Relaxed structures: Sc4In3N7

The amount of Pb in Sc4In3N7 was varied, by putting it in place of one In atom (site 1 of 2) in cells of 56 and 28 atoms. In each cell the atoms and the lattice relaxed.

Sc4In3N7 (C2/m), relaxed in r2SCAN:
{"group": "C2/m", "cell": {"a": 10.232, "b": 4.569, "c": 7.221, "beta": 98.46}, "sites": [["In", "2d", 0, 0.5, 0.5], ["In", "4i", 0.2158, 0, 0.6481], ["N", "2c", 0, 0, 0.5], ["N", "4i", 0.0668, 0.5, 0.2042], ["N", "4i", 0.1413, 0, 0.9384], ["N", "4i", 0.2169, 0.5, 0.6474], ["Sc", "4i", 0.0711, 0, 0.213], ["Sc", "4i", 0.1422, 0.5, 0.9299]]}

Pb substituting for In (site 1 of 2) in Sc4In3N7 (C2/m), 8.33% Pb, spin-polarized, relaxed in r2SCAN:
{"group": "C2/m", "cell": {"a": 14.505, "b": 9.161, "c": 10.266, "beta": 98.31}, "sites": [["In", "2d", 0, 0.5, 0.5], ["In", "4g", 0, 0.2499, 0], ["In", "4i", 0.0735, 0.5, 0.2156], ["In", "4i", 0.0744, 0, 0.2144], ["In", "8j", 0.0744, 0.2507, 0.7173], ["N", "2a", 0, 0, 0], ["N", "2b", 0, 0.5, 0], ["N", "4h", 0, 0.2592, 0.5], ["N", "4i", 0.0738, 0.5, 0.7189], ["N", "4i", 0.0776, 0, 0.7258], ["N", "4i", 0.1486, 0.5, 0.4319], ["N", "4i", 0.1533, 0, 0.4312], ["N", "4i", 0.218, 0.5, 0.1409], ["N", "4i", 0.2196, 0, 0.1415], ["N", "8j", 0.0735, 0.2491, 0.2173], ["N", "8j", 0.1483, 0.2504, 0.9343], ["N", "8j", 0.2185, 0.2493, 0.6415], ["Pb", "2c", 0, 0, 0.5], ["Sc", "4i", 0.1435, 0.5, 0.9299], ["Sc", "4i", 0.1443, 0, 0.9308], ["Sc", "4i", 0.2139, 0.5, 0.6429], ["Sc", "4i", 0.2164, 0, 0.6434], ["Sc", "8j", 0.1448, 0.2514, 0.4282], ["Sc", "8j", 0.2151, 0.2501, 0.1417]]}

Pb substituting for In (site 1 of 2) in Sc4In3N7 (C2/m), 8.33% Pb, spin-polarized, relaxed in PBE:
{"group": "C2/m", "cell": {"a": 14.61, "b": 9.217, "c": 10.33, "beta": 98.31}, "sites": [["In", "2d", 0, 0.5, 0.5], ["In", "4g", 0, 0.2499, 0], ["In", "4i", 0.0736, 0.5, 0.2159], ["In", "4i", 0.0746, 0, 0.2147], ["In", "8j", 0.0748, 0.2505, 0.7175], ["N", "2a", 0, 0, 0], ["N", "2b", 0, 0.5, 0], ["N", "4h", 0, 0.2587, 0.5], ["N", "4i", 0.0743, 0.5, 0.7191], ["N", "4i", 0.0789, 0, 0.7264], ["N", "4i", 0.1492, 0.5, 0.4331], ["N", "4i", 0.154, 0, 0.4329], ["N", "4i", 0.2185, 0.5, 0.1404], ["N", "4i", 0.2204, 0, 0.1413], ["N", "8j", 0.074, 0.2489, 0.2179], ["N", "8j", 0.1492, 0.2504, 0.935], ["N", "8j", 0.2194, 0.2495, 0.6414], ["Pb", "2c", 0, 0, 0.5], ["Sc", "4i", 0.144, 0.5, 0.9302], ["Sc", "4i", 0.1446, 0, 0.931], ["Sc", "4i", 0.2143, 0.5, 0.643], ["Sc", "4i", 0.2167, 0, 0.6436], ["Sc", "8j", 0.1453, 0.2515, 0.4285], ["Sc", "8j", 0.2154, 0.2501, 0.1417]]}

Pb substituting for In (site 1 of 2) in Sc4In3N7 (C2/m), 16.7% Pb, relaxed in r2SCAN:
{"group": "P-1", "cell": {"a": 5.637, "b": 8.601, "c": 8.609, "alpha": 110.82, "beta": 109.03, "gamma": 102.75}, "sites": [["In", "1h", 0.5, 0.5, 0.5], ["In", "2i", 0.1494, 0.7147, 0.6477], ["In", "2i", 0.351, 0.7825, 0.3502], ["N", "2i", 0.0543, 0.1883, 0.8076], ["N", "2i", 0.0995, 0.5371, 0.3528], ["N", "2i", 0.1802, 0.8973, 0.9351], ["N", "2i", 0.2575, 0.2597, 0.5005], ["N", "2i", 0.3196, 0.6024, 0.0625], ["N", "2i", 0.4193, 0.9656, 0.6553], ["N", "2i", 0.4525, 0.3187, 0.2031], ["Pb", "1b", 0, 0, 0.5], ["Sc", "2i", 0.0728, 0.3574, 0.0719], ["Sc", "2i", 0.2098, 0.0713, 0.2094], ["Sc", "2i", 0.2897, 0.4318, 0.7901], ["Sc", "2i", 0.432, 0.1454, 0.9332]]}

Pb substituting for In (site 1 of 2) in Sc4In3N7 (C2/m), 16.7% Pb, relaxed in PBE:
{"group": "P-1", "cell": {"a": 5.671, "b": 8.654, "c": 8.671, "alpha": 110.78, "beta": 109.02, "gamma": 102.75}, "sites": [["In", "1h", 0.5, 0.5, 0.5], ["In", "2i", 0.15, 0.7149, 0.6482], ["In", "2i", 0.3506, 0.7823, 0.3496], ["N", "2i", 0.0567, 0.1887, 0.8092], ["N", "2i", 0.0981, 0.5368, 0.3516], ["N", "2i", 0.1802, 0.8981, 0.9365], ["N", "2i", 0.2577, 0.2599, 0.5006], ["N", "2i", 0.319, 0.6014, 0.0608], ["N", "2i", 0.4211, 0.9663, 0.6571], ["N", "2i", 0.4505, 0.318, 0.2011], ["Pb", "1b", 0, 0, 0.5], ["Sc", "2i", 0.0728, 0.357, 0.0711], ["Sc", "2i", 0.2093, 0.071, 0.2083], ["Sc", "2i", 0.2904, 0.4323, 0.7912], ["Sc", "2i", 0.4322, 0.1457, 0.9337]]}
